PbTiBr6 (R3)

This crystal was built from PbTiI6 (R3; itself made from BiI3 by substitution) by replacing I by Br.

How was it computed?
Structure relaxed by PBE+D3(BJ) in the program VASP. Also run on that structure: the hybrid PBE0 (VASP). Relaxed separately: the machine-learned potential PET-OMat-S+D3(BJ).

Computing times, on virtual CPUs of a shared server
Method | k-points | One run
PBE+D3(BJ) (VASP) | 4×4×4 | not given
MS2 (GPAW) | 4×4×4 | 6.2 min on 2 CPUs
PBE0 (VASP) | 3×3×3 | not given
PET-OMat-S+D3(BJ) | n/a | under 1 s on 1 CPU
One run is the wall time to compute the 8-atom cell from scratch, at fixed geometry with those k-points, plus any analysis of its bands, orbitals and charges, which differs between methods.

The PBE0 k-mesh misses a band edge, which was reached by a step of 0.15 eV along the PBE+D3(BJ) bands. Spin-orbit coupling is left out of the properties listed below, though the crystal holds Pb. The formation energy's elemental references include the Br2 molecule.

Where are the atoms?
The crystal is trigonal (R3). Its primitive cell in JSON:
{"lattice_angstrom": [[3.5256, 2.0355, 5.9016], [-3.5256, 2.0355, 5.9016], [0.0, -4.071, 5.9016]], "species": ["Ti", "Br", "Br", "Br", "Br", "Br", "Br", "Pb"], "fractional": [[0.6664, 0.6664, 0.6664], [0.4411, 0.7882, 0.0176], [0.0176, 0.4411, 0.7882], [0.2989, 0.8779, 0.5671], [0.8779, 0.5671, 0.2989], [0.5671, 0.2989, 0.8779], [0.7882, 0.0176, 0.4411], [0.3428, 0.3428, 0.3428]]}

What does the calculation predict?
Band gap (eV): PBE+D3(BJ) gives 1.44, PBE0 gives 3.10
Formation energy (eV/atom): PBE+D3(BJ) gives −1.282, PET-OMat-S+D3(BJ) gives −1.340
Volume per atom (Å³): PBE+D3(BJ) gives 31.76, PET-OMat-S+D3(BJ) gives 31.98
Mean static permittivity: PBE+D3(BJ) gives 15.5

In PBE+D3(BJ) the gap is direct; the valence edge is mainly Br p; the conduction edge is mainly Ti d.

What is known of its stability?
At 0 K, PBE+D3(BJ) finds no imaginary vibration at the zone centre.